Relaxed structures from a DFT study of GaAs (F-43m) with C on 3.12% of the As sites (6.9×10²⁰ cm⁻³); periodic array of neutral dopants, at the undoped r2SCAN lattice

They can include metastable forms, forms that only their symmetry keeps from distorting, and reference structures, such as a clean host or a free molecule. Many lattices were held, and may come from another functional.

A doped cell (31 As, 1 C and 32 Ga atoms), relaxed in r2SCAN on the undoped crystal's lattice:
64
Lattice="11.336 0 0 0 11.336 0 0 0 11.336" pbc="T T T"
Ga 0 -0.001 0.02
Ga 5.697 0.01 0.029
Ga 2.805 2.823 0.03
Ga 8.503 2.834 0.021
Ga 11.326 5.639 0.029
Ga 5.67 5.666 0.001
Ga 2.832 8.505 0.001
Ga 8.513 8.531 0.03
As 4.25 4.246 1.422
As 1.413 7.084 1.423
As 7.09 7.085 1.423
As 4.252 9.924 1.423
As 1.355 1.433 1.48
As 7.148 1.4 1.48
As 9.937 4.188 1.48
As 9.902 9.982 1.48
Ga 2.814 0 2.834
Ga 5.689 2.834 2.834
Ga 2.805 5.638 2.846
Ga 8.502 5.647 2.834
Ga 0 8.522 2.833
Ga 5.698 8.531 2.845
Ga 8.732 0.23 3.064
Ga 11.107 2.603 3.064
As 1.354 4.188 4.235
As 7.148 9.982 4.235
As 4.251 1.417 4.251
C 9.918 1.418 4.251
As 7.148 4.188 4.268
As 4.251 7.086 4.252
As 9.919 7.085 4.251
As 1.352 9.984 4.266
Ga 11.104 0.231 5.437
Ga 8.732 2.604 5.439
Ga 5.688 0 5.668
Ga 2.814 2.835 5.668
Ga 0 5.648 5.669
Ga 5.698 5.639 5.658
Ga 2.803 8.533 5.657
Ga 8.501 8.521 5.668
As 1.351 1.403 7.02
As 7.147 1.433 7.023
As 9.903 4.188 7.023
As 9.933 9.983 7.02
As 4.252 4.245 7.08
As 1.411 7.086 7.079
As 7.091 7.084 7.081
As 4.25 9.925 7.08
Ga 2.803 0.012 8.471
Ga 8.502 0 8.482
Ga 0 2.835 8.483
Ga 5.698 2.823 8.473
Ga 8.513 5.639 8.473
Ga 2.832 5.667 8.5
Ga 5.67 8.505 8.501
Ga 11.324 8.532 8.471
As 4.25 1.416 9.919
As 9.919 1.417 9.919
As 1.413 4.245 9.92
As 7.091 4.246 9.918
As 4.251 7.086 9.919
As 9.919 7.085 9.919
As 1.411 9.925 9.917
As 7.092 9.924 9.921
